Relaxed structures: Sm3InN

In Sm3InN, one In atom in 8 was replaced by Sn or Tl. All runs used one cell of 40 atoms, in which the atoms and the lattice relaxed.

Sm3InN (Pm-3m), spin-polarized, relaxed in r2SCAN:
{"group": "Pm-3m", "cell": {"a": 5.005}, "sites": [["In", "1a", 0, 0, 0], ["N", "1b", 0.5, 0.5, 0.5], ["Sm", "3c", 0, 0.5, 0.5]]}

Sn substituting for In in Sm3InN (Pm-3m), 1 in 8, spin-polarized, relaxed in PBEsol:
{"group": "Pm-3m", "cell": {"a": 9.82}, "sites": [["In", "1b", 0.5, 0.5, 0.5], ["In", "3c", 0, 0.5, 0.5], ["In", "3d", 0, 0, 0.5], ["N", "8g", 0.2499, 0.2499, 0.2499], ["Sm", "12i", 0, 0.2493, 0.2493], ["Sm", "12j", 0.25, 0.25, 0.5], ["Sn", "1a", 0, 0, 0]]}

Sn substituting for In in Sm3InN (Pm-3m), 1 in 8, spin-polarized, relaxed in r2SCAN:
{"group": "Pm-3m", "cell": {"a": 10.028}, "sites": [["In", "1b", 0.5, 0.5, 0.5], ["In", "3c", 0, 0.5, 0.5], ["In", "3d", 0, 0, 0.5], ["N", "8g", 0.2493, 0.2493, 0.2493], ["Sm", "12i", 0, 0.2494, 0.2494], ["Sm", "12j", 0.2501, 0.2501, 0.5], ["Sn", "1a", 0, 0, 0]]}

Tl substituting for In in Sm3InN (Pm-3m), 1 in 8, spin-polarized, relaxed in PBEsol:
{"group": "Pm-3m", "cell": {"a": 9.825}, "sites": [["In", "1b", 0.5, 0.5, 0.5], ["In", "3c", 0, 0.5, 0.5], ["In", "3d", 0, 0, 0.5], ["N", "8g", 0.2499, 0.2499, 0.2499], ["Sm", "12i", 0, 0.2502, 0.2502], ["Sm", "12j", 0.25, 0.25, 0.5], ["Tl", "1a", 0, 0, 0]]}

Tl substituting for In in Sm3InN (Pm-3m), 1 in 8, spin-polarized, relaxed in r2SCAN:
{"group": "Pm-3m", "cell": {"a": 10.041}, "sites": [["In", "1b", 0.5, 0.5, 0.5], ["In", "3c", 0, 0.5, 0.5], ["In", "3d", 0, 0, 0.5], ["N", "8g", 0.2497, 0.2497, 0.2497], ["Sm", "12i", 0, 0.2501, 0.2501], ["Sm", "12j", 0.25, 0.25, 0.5], ["Tl", "1a", 0, 0, 0]]}
